Tetragonal MoRuCuAl6 from first principles

The starting structure is that of Al2Cu (I4/mmm), with 1/3 of the Cu replaced by Mo and 1/3 of the Cu replaced by Ru in one ordered arrangement.

Method
LDA: plane-wave DFT, gave the structure
PET-OMat-S: machine-learned potential, relaxed for itself
r2SCAN: meta-GGA DFT, relaxed for itself

Computing times, on virtual CPUs of a shared Intel Xeon (Granite Rapids) server
Method | k-points | One run
LDA | 8×8×8 | 1.7 min on 1 CPU
r2SCAN | 8×8×8 | 54 s on 1 CPU
PET-OMat-S | n/a | under 1 s on 1 CPU
One run is the wall time to compute the 9-atom cell from scratch, at fixed geometry with those k-points, plus any analysis of its bands, orbitals and charges, which differs between methods.

A machine-learned potential finds that this structure, once disturbed, distorts and gains at least 122 meV per atom. The density of states is a broadened average over interpolated bands, and can be 20% or more from the value at the Fermi level itself.

Structure
{"space_group": "I4mm (No. 107)", "abc_angstrom": [3.976, 3.976, 18.649], "angles": [90, 90, 90], "sites": [["Al", "4b", 0, 0.5, 0.4166], ["Al", "4b", 0, 0.5, 0.2578], ["Al", "4b", 0, 0.5, 0.0756], ["Cu", "2a", 0, 0, 0.4952], ["Mo", "2a", 0, 0, 0.1649], ["Ru", "2a", 0, 0, 0.8397]]}

Properties
Property | LDA | PET-OMat-S | r2SCAN
Formation energy (eV/atom) | −0.053 | −0.043 | −0.063
Volume per atom (Å³) | 16.38 | 17.23 | 16.93
Bulk modulus (GPa) | n/a | 104 | n/a
Density of states at E_F (states/eV per atom) | 0.40 | n/a | 0.39

It has no band gap in LDA.

Stability
At 0 K, PET-OMat-S finds it unstable, with imaginary vibration in a supercell of 36 atoms (down to 66i cm⁻¹).